Relaxed structures: KLaS2

In KLaS2, a fraction x of the K atoms was replaced by Cs. Every composition used one cell of 12 atoms with 3 of these sites, and the atoms and the lattice relaxed.

CsLaS2 (R-3m), relaxed in LDA (GPAW):
{"group": "R-3m", "cell": {"a": 4.245, "c": 23.501}, "sites": [["Cs", "3b", 0, 0, 0.5], ["La", "3a", 0, 0, 0], ["S", "6c", 0, 0, 0.2699]]}
